Relaxed structures: V3CoNi2Si3

One point defect at a time was put into V3CoNi2Si3: Si vacancy (site 2 of 3); Ni vacancy (next to 1 Si and 7 V); Si-on-Ni antisite (next to 1 Si and 7 V). The perfect cell has 36 atoms. Its lattice was held, and the atoms relaxed.

A neutral Si vacancy (site 2 of 3) in V3CoNi2Si3 (P3m1), 36-atom cell, spin-polarized, relaxed in r2SCAN (doubtful):
{"group": "P3m1", "cell": {"a": 7.444, "c": 10.037}, "sites": [["Co", "1a", 0, 0, 0.3548], ["Co", "3d", 0.5012, 0.0024, 0.3334], ["Ni", "1b", "1/3", "2/3", 0.6457], ["Ni", "1c", "2/3", "1/3", 0.0019], ["Ni", "3d", 0.1725, 0.345, 0.0233], ["Ni", "3d", 0.3184, 0.1592, 0.6448], ["Si", "1b", "1/3", "2/3", 0.415], ["Si", "1c", "2/3", "1/3", 0.2559], ["Si", "3d", 0.1679, 0.3358, 0.2595], ["Si", "3d", 0.3396, 0.1698, 0.4156], ["Si", "3d", 0.5002, 0.0003, 0.5674], ["V", "1a", 0, 0, 0.1123], ["V", "1b", "1/3", "2/3", 0.9067], ["V", "1c", "2/3", "1/3", 0.7488], ["V", "3d", 0.1702, 0.3405, 0.749], ["V", "3d", 0.2989, 0.1494, 0.9046], ["V", "3d", 0.5043, 0.0085, 0.0983]]}

A neutral Si vacancy (site 2 of 3) in V3CoNi2Si3 (P3m1), 36-atom cell, spin-polarized, relaxed in PBEsol:
{"group": "P3m1", "cell": {"a": 7.431, "c": 9.975}, "sites": [["Co", "1a", 0, 0, 0.356], ["Co", "3d", 0.5008, 0.0016, 0.3325], ["Ni", "1b", "1/3", "2/3", 0.643], ["Ni", "1c", "2/3", "1/3", 0.019], ["Ni", "3d", 0.1581, 0.3161, 0.0218], ["Ni", "3d", 0.3056, 0.1528, 0.6446], ["Si", "1b", "1/3", "2/3", 0.4141], ["Si", "1c", "2/3", "1/3", 0.2513], ["Si", "3d", 0.1667, 0.3334, 0.2598], ["Si", "3d", 0.34, 0.17, 0.4147], ["Si", "3d", 0.5016, 0.0033, 0.5706], ["V", "1a", 0, 0, 0.1154], ["V", "1b", "1/3", "2/3", 0.9047], ["V", "1c", "2/3", "1/3", 0.7371], ["V", "3d", 0.0063, 0.5032, 0.095], ["V", "3d", 0.1748, 0.3496, 0.7548], ["V", "3d", 0.3419, 0.171, 0.9021]]}

A neutral Ni vacancy (next to 1 Si and 7 V) in V3CoNi2Si3 (P3m1), 36-atom cell, spin-polarized, relaxed in r2SCAN:
{"group": "P3m1", "cell": {"a": 7.444, "c": 10.037}, "sites": [["Co", "1b", "1/3", "2/3", 0.3313], ["Co", "3d", 0.3362, 0.1681, 0.3378], ["Ni", "1c", "2/3", "1/3", 0.657], ["Ni", "3d", 0.1685, 0.3369, 0.6514], ["Ni", "3d", 0.5003, 0.0006, 0.0092], ["Si", "1a", 0, 0, 0.2763], ["Si", "1b", "1/3", "2/3", 0.5687], ["Si", "1c", "2/3", "1/3", 0.4201], ["Si", "3d", 0.169, 0.338, 0.4174], ["Si", "3d", 0.3379, 0.1689, 0.5718], ["Si", "3d", 0.5026, 0.0051, 0.2449], ["V", "1a", 0, 0, 0.7344], ["V", "1b", "1/3", "2/3", 0.0924], ["V", "1c", "2/3", "1/3", 0.9136], ["V", "3d", 0.0029, 0.5015, 0.7506], ["V", "3d", 0.1385, 0.277, 0.9138], ["V", "3d", 0.2782, 0.1391, 0.0982]]}

A neutral Ni vacancy (next to 1 Si and 7 V) in V3CoNi2Si3 (P3m1), 36-atom cell, spin-polarized, relaxed in PBEsol:
{"group": "P3m1", "cell": {"a": 7.431, "c": 9.975}, "sites": [["Co", "1b", "1/3", "2/3", 0.3296], ["Co", "3d", 0.3366, 0.1683, 0.3395], ["Ni", "1c", "2/3", "1/3", 0.6632], ["Ni", "3d", 0.0024, 0.5012, 0.0087], ["Ni", "3d", 0.1684, 0.3369, 0.6525], ["Si", "1a", 0, 0, 0.268], ["Si", "1b", "1/3", "2/3", 0.5706], ["Si", "1c", "2/3", "1/3", 0.4227], ["Si", "3d", 0.1686, 0.3371, 0.4176], ["Si", "3d", 0.3385, 0.1692, 0.574], ["Si", "3d", 0.5039, 0.0078, 0.2428], ["V", "1a", 0, 0, 0.7325], ["V", "1b", "1/3", "2/3", 0.0913], ["V", "1c", "2/3", "1/3", 0.9167], ["V", "3d", 0.0054, 0.5027, 0.7552], ["V", "3d", 0.1381, 0.2762, 0.9145], ["V", "3d", 0.2829, 0.1415, 0.0901]]}

A neutral Si-on-Ni antisite (next to 1 Si and 7 V) in V3CoNi2Si3 (P3m1), 36-atom cell, relaxed in r2SCAN:
{"group": "P3m1", "cell": {"a": 7.444, "c": 10.037}, "sites": [["Co", "1b", "1/3", "2/3", 0.3345], ["Co", "3d", 0.3359, 0.1679, 0.3402], ["Ni", "1c", "2/3", "1/3", 0.6663], ["Ni", "3d", 0.1662, 0.3325, 0.6473], ["Ni", "3d", 0.5103, 0.0207, 0.024], ["Si", "1a", 0, 0, 0.2713], ["Si", "1a", 0, 0, 0.9595], ["Si", "1b", "1/3", "2/3", 0.5693], ["Si", "1c", "2/3", "1/3", 0.4244], ["Si", "3d", 0.1678, 0.3356, 0.418], ["Si", "3d", 0.3391, 0.1695, 0.5721], ["Si", "3d", 0.5029, 0.0058, 0.2541], ["V", "1a", 0, 0, 0.7254], ["V", "1b", "1/3", "2/3", 0.1033], ["V", "1c", "2/3", "1/3", 0.9169], ["V", "3d", 0.0115, 0.5057, 0.7469], ["V", "3d", 0.1869, 0.3737, 0.9059], ["V", "3d", 0.3028, 0.1514, 0.1012]]}

A neutral Si-on-Ni antisite (next to 1 Si and 7 V) in V3CoNi2Si3 (P3m1), 36-atom cell, relaxed in PBEsol:
{"group": "P3m1", "cell": {"a": 7.431, "c": 9.975}, "sites": [["Co", "1b", "1/3", "2/3", 0.3341], ["Co", "3d", 0.3356, 0.1678, 0.3402], ["Ni", "1c", "2/3", "1/3", 0.6661], ["Ni", "3d", 0.1664, 0.3328, 0.6492], ["Ni", "3d", 0.5101, 0.0202, 0.0224], ["Si", "1a", 0, 0, 0.2678], ["Si", "1a", 0, 0, 0.9629], ["Si", "1b", "1/3", "2/3", 0.5709], ["Si", "1c", "2/3", "1/3", 0.4237], ["Si", "3d", 0.1677, 0.3354, 0.418], ["Si", "3d", 0.3386, 0.1693, 0.5736], ["Si", "3d", 0.5028, 0.0057, 0.253], ["V", "1a", 0, 0, 0.7276], ["V", "1b", "1/3", "2/3", 0.1009], ["V", "1c", "2/3", "1/3", 0.9142], ["V", "3d", 0.0096, 0.5048, 0.7484], ["V", "3d", 0.1853, 0.3706, 0.9059], ["V", "3d", 0.306, 0.153, 0.1]]}
